Relaxed structures: Cu3AlS4

A uniaxial stress strained Cu3AlS4 along [001]. Positive strain is tensile. The atoms and the rest of the lattice relaxed, so that the only stress is the imposed one.

Cu3AlS4 (I-42m), relaxed in HISS:
{"group": "I-42m", "cell": {"a": 5.177, "c": 10.704}, "sites": [["Al", "2b", 0, 0, 0.5], ["Cu", "2a", 0, 0, 0], ["Cu", "4d", 0, 0.5, 0.25], ["S", "8i", 0.2486, 0.2486, 0.6237]]}

Cu3AlS4 (I-42m), +0.75% uniaxial strain along [001], relaxed in r2SCAN:
{"group": "I-42m", "cell": {"a": 5.191, "c": 10.64}, "sites": [["Al", "2b", 0, 0, 0.5], ["Cu", "2a", 0, 0, 0], ["Cu", "4d", 0, 0.5, 0.25], ["S", "8i", 0.2498, 0.2498, 0.1249]]}

Cu3AlS4 (I-42m), +0.75% uniaxial strain along [001], relaxed in PBEsol:
{"group": "I-42m", "cell": {"a": 5.149, "c": 10.58}, "sites": [["Al", "2b", 0, 0, 0.5], ["Cu", "2a", 0, 0, 0], ["Cu", "4d", 0, 0.5, 0.25], ["S", "8i", 0.2475, 0.2475, 0.126]]}

Cu3AlS4 (I-42m), +0.75% uniaxial strain along [001], relaxed in HISS:
{"group": "I-42m", "cell": {"a": 5.161, "c": 10.777}, "sites": [["Al", "2b", 0, 0, 0.5], ["Cu", "2a", 0, 0, 0], ["Cu", "4d", 0, 0.5, 0.25], ["S", "8i", 0.2487, 0.2487, 0.6236]]}

Cu3AlS4 (I-42m), +0.75% uniaxial strain along [001], relaxed in HSE06:
{"group": "I-42m", "cell": {"a": 5.194, "c": 10.769}, "sites": [["Al", "2b", 0, 0, 0.5], ["Cu", "2a", 0, 0, 0], ["Cu", "4d", 0, 0.5, 0.25], ["S", "8i", 0.2489, 0.2489, 0.6238]]}

Cu3AlS4 (I-42m), +1.5% uniaxial strain along [001], relaxed in r2SCAN:
{"group": "I-42m", "cell": {"a": 5.175, "c": 10.719}, "sites": [["Al", "2b", 0, 0, 0.5], ["Cu", "2a", 0, 0, 0], ["Cu", "4d", 0, 0.5, 0.25], ["S", "8i", 0.2498, 0.2498, 0.1248]]}

Cu3AlS4 (I-42m), +1.5% uniaxial strain along [001], relaxed in PBEsol:
{"group": "I-42m", "cell": {"a": 5.132, "c": 10.658}, "sites": [["Al", "2b", 0, 0, 0.5], ["Cu", "2a", 0, 0, 0], ["Cu", "4d", 0, 0.5, 0.25], ["S", "8i", 0.2474, 0.2474, 0.1259]]}

Cu3AlS4 (I-42m), +1.5% uniaxial strain along [001], relaxed in HISS:
{"group": "I-42m", "cell": {"a": 5.144, "c": 10.858}, "sites": [["Al", "2b", 0, 0, 0.5], ["Cu", "2a", 0, 0, 0], ["Cu", "4d", 0, 0.5, 0.25], ["S", "8i", 0.2488, 0.2488, 0.6236]]}

Cu3AlS4 (I-42m), +1.5% uniaxial strain along [001], relaxed in HSE06:
{"group": "I-42m", "cell": {"a": 5.177, "c": 10.849}, "sites": [["Al", "2b", 0, 0, 0.5], ["Cu", "2a", 0, 0, 0], ["Cu", "4d", 0, 0.5, 0.25], ["S", "8i", 0.249, 0.249, 0.6238]]}

Cu3AlS4 (I-42m), +2.25% uniaxial strain along [001], relaxed in r2SCAN:
{"group": "I-42m", "cell": {"a": 5.159, "c": 10.798}, "sites": [["Al", "2b", 0, 0, 0.5], ["Cu", "2a", 0, 0, 0], ["Cu", "4d", 0, 0.5, 0.25], ["S", "8i", 0.2497, 0.2497, 0.1247]]}

Cu3AlS4 (I-42m), +2.25% uniaxial strain along [001], relaxed in PBEsol:
{"group": "I-42m", "cell": {"a": 5.116, "c": 10.737}, "sites": [["Al", "2b", 0, 0, 0.5], ["Cu", "2a", 0, 0, 0], ["Cu", "4d", 0, 0.5, 0.25], ["S", "8i", 0.2473, 0.2473, 0.1258]]}

Cu3AlS4 (I-42m), +2.25% uniaxial strain along [001], relaxed in HISS:
{"group": "I-42m", "cell": {"a": 5.127, "c": 10.938}, "sites": [["Al", "2b", 0, 0, 0.5], ["Cu", "2a", 0, 0, 0], ["Cu", "4d", 0, 0.5, 0.25], ["S", "8i", 0.2489, 0.2489, 0.6236]]}

Cu3AlS4 (I-42m), +2.25% uniaxial strain along [001], relaxed in HSE06:
{"group": "I-42m", "cell": {"a": 5.159, "c": 10.929}, "sites": [["Al", "2b", 0, 0, 0.5], ["Cu", "2a", 0, 0, 0], ["Cu", "4d", 0, 0.5, 0.25], ["S", "8i", 0.2491, 0.2491, 0.6238]]}

Cu3AlS4 (I-42m), +2.25% uniaxial strain along [001], other dimensions held, relaxed in r2SCAN:
{"group": "I-42m", "cell": {"a": 5.207, "c": 10.798}, "sites": [["Al", "2b", 0, 0, 0.5], ["Cu", "2a", 0, 0, 0], ["Cu", "4d", 0, 0.5, 0.25], ["S", "8i", 0.2498, 0.2498, 0.6246]]}

Cu3AlS4 (I-42m), +2.25% uniaxial strain along [001], other dimensions held, relaxed in PBEsol:
{"group": "I-42m", "cell": {"a": 5.165, "c": 10.737}, "sites": [["Al", "2b", 0, 0, 0.5], ["Cu", "2a", 0, 0, 0], ["Cu", "4d", 0, 0.5, 0.25], ["S", "8i", 0.2477, 0.2477, 0.1257]]}

Cu3AlS4 (I-42m), +2.25% uniaxial strain along [001], other dimensions held, relaxed in HISS:
{"group": "I-42m", "cell": {"a": 5.18, "c": 10.938}, "sites": [["Al", "2b", 0, 0, 0.5], ["Cu", "2a", 0, 0, 0], ["Cu", "4d", 0, 0.5, 0.25], ["S", "8i", 0.2483, 0.2483, 0.6233]]}

Cu3AlS4 (I-42m), +2.25% uniaxial strain along [001], other dimensions held, relaxed in HSE06:
{"group": "I-42m", "cell": {"a": 5.212, "c": 10.929}, "sites": [["Al", "2b", 0, 0, 0.5], ["Cu", "2a", 0, 0, 0], ["Cu", "4d", 0, 0.5, 0.25], ["S", "8i", 0.2485, 0.2485, 0.6235]]}
